Relaxed structures: In5AlN6

One point defect at a time was put into In5AlN6: N vacancy (site 4 of 4); In vacancy (site 1 of 3); Cu interstitial. The perfect cell has 24 atoms. Its lattice was held, and the atoms relaxed.

In5AlN6 (R3), relaxed in PBEsol (VASP):
{"group": "R3", "cell": {"a": 5.997, "c": 16.777}, "sites": [["Al", "3a", 0, 0, 0.8339], ["In", "3a", 0, 0, 0.1702], ["In", "3a", 0, 0, 0.4956], ["In", "9b", 0.0092, 0.6749, 0.6671], ["N", "3a", 0, 0, 0.2986], ["N", "3a", 0, 0, 0.6224], ["N", "3a", 0, 0, 0.9487], ["N", "9b", 0.0056, 0.6996, 0.7965]]}

A neutral N vacancy (site 4 of 4) in In5AlN6 (R3), 24-atom cell, spin-polarized, relaxed in PBEsol (VASP):
23
Lattice="-2.9987 5.194 0 2.9987 5.194 0 0 -3.4626 -11.1847" pbc="T T T"
N 0.922 1.914 -9.033
N -1.802 3.439 -9.033
N 0.88 5.035 -9.033
In 0 0 -8.483
Al 0 3.463 -8.366
In 0 6.925 -8.374
N 0 3.463 -6.439
N 0 0 -6.34
N 0 6.925 -6.216
In 0.962 1.733 -5.581
In -1.979 3.494 -5.581
In 1.017 5.16 -5.581
N 0.905 1.581 -3.381
N -2.083 3.62 -3.381
N 1.177 5.188 -3.381
Al 0 0 -2.761
In 0 6.925 -2.785
In 0 3.463 -2.735
N 0 0 -0.833
N 0 3.463 -0.576
In 0.965 5.334 -0.026
In -1.861 6.885 -0.026
In 0.895 8.557 -0.026

A neutral In vacancy (site 1 of 3) in In5AlN6 (R3), 24-atom cell, spin-polarized, relaxed in PBEsol (VASP):
23
Lattice="-2.9987 5.194 0 2.9987 5.194 0 0 -3.4626 -11.1847" pbc="T T T"
N 0.669 1.896 -9.101
N -1.691 3.667 -9.101
N 1.022 4.825 -9.101
In 0 0 -8.434
Al 0 3.463 -8.327
N 0 3.463 -6.434
N 0 0 -6.328
N 0 6.925 -5.838
In 0.924 1.734 -5.586
In -1.959 3.527 -5.586
In 1.035 5.127 -5.586
N 0.861 1.59 -3.408
N -2.052 3.654 -3.408
N 1.191 5.144 -3.408
In 0 6.925 -2.938
Al 0 0 -2.782
In 0 3.463 -2.74
N 0 0 -0.852
N 0 6.925 -0.803
N 0 3.463 -0.605
In 1.028 5.243 -0.006
In -1.971 6.877 -0.006
In 0.943 8.657 -0.006

A neutral Cu interstitial in In5AlN6 (R3), 24-atom cell, relaxed in PBEsol (VASP):
25
Lattice="-2.9987 5.194 0 2.9987 5.194 0 0 -3.4626 -11.1847" pbc="T T T"
Cu -1.067 1.605 -9.572
N 0.891 1.951 -9.059
N -1.741 3.407 -9.047
N 0.903 5.09 -9.038
In 0.084 -0.175 -8.366
Al 0.061 3.547 -8.358
In -0.164 6.904 -8.228
N 0.023 3.49 -6.467
N 0.029 0.002 -6.295
N 0 6.943 -6.124
In 0.938 1.764 -5.564
In -1.932 3.508 -5.562
In 1.037 5.158 -5.583
N 0.878 1.595 -3.426
N -2.061 3.64 -3.422
N 1.184 5.169 -3.44
In -0.001 6.925 -2.934
Al -0.003 0.004 -2.84
In 0.004 3.474 -2.786
N -0.008 -0.001 -0.934
N -0.016 6.905 -0.813
N -0.011 3.471 -0.643
In 0.993 1.707 -0.102
In 1.058 5.235 -0.084
In 0.916 8.628 -0.116
